Tetragonal AgCuIn2 from first principles

The starting structure is that of TiCu (P4/nmm), with Ti replaced by In and half of the Cu replaced by Ag in one ordered arrangement.

The geometry is from rev-vdW-DF2 (VASP, 500 eV cutoff) under symmetry constraints.

Computing times, on virtual CPUs of a shared server
Method | k-points | One run
rev-vdW-DF2 (VASP) | 12×12×5 | not given
MS2 (GPAW) | 12×12×5 | 3.5 min on 2 CPUs
One run is the wall time to compute the 4-atom cell from scratch, at fixed geometry with those k-points, plus any analysis of its bands, orbitals and charges, which differs between methods.

A machine-learned potential finds that this structure, once disturbed, distorts and gains at least 40 meV per atom. The density of states is a broadened average over interpolated bands, and can be 20% or more from the value at the Fermi level itself. The Fermi velocity is from interpolated bands, which at times puts it 10 to 20% too low.

Formation energy (eV/atom): rev-vdW-DF2 gives 0.083
Volume per atom (Å³): rev-vdW-DF2 gives 19.96
Density of states at E_F (states/eV per atom): rev-vdW-DF2 gives 0.37
Mean Fermi velocity (10⁵ m/s): rev-vdW-DF2 gives 9.9

It has no band gap in rev-vdW-DF2. With 16×16×6 k-points in place of 12×12×5, rev-vdW-DF2 gives a mean Fermi velocity of 11.4 × 10⁵ m/s.

In rev-vdW-DF2 it is unstable against its elements.

data_AgCuIn2
_symmetry_space_group_name_H-M 'P4mm'
_symmetry_Int_Tables_number 99
_cell_length_a 3.216
_cell_length_b 3.216
_cell_length_c 7.72
_cell_angle_alpha 90
_cell_angle_beta 90
_cell_angle_gamma 90
loop_
_atom_site_label
_atom_site_fract_x
_atom_site_fract_y
_atom_site_fract_z
Cu1 0.5 0.5 0.1042
Ag1 0 0 0.9174
In1 0 0 0.3197
In2 0.5 0.5 0.6587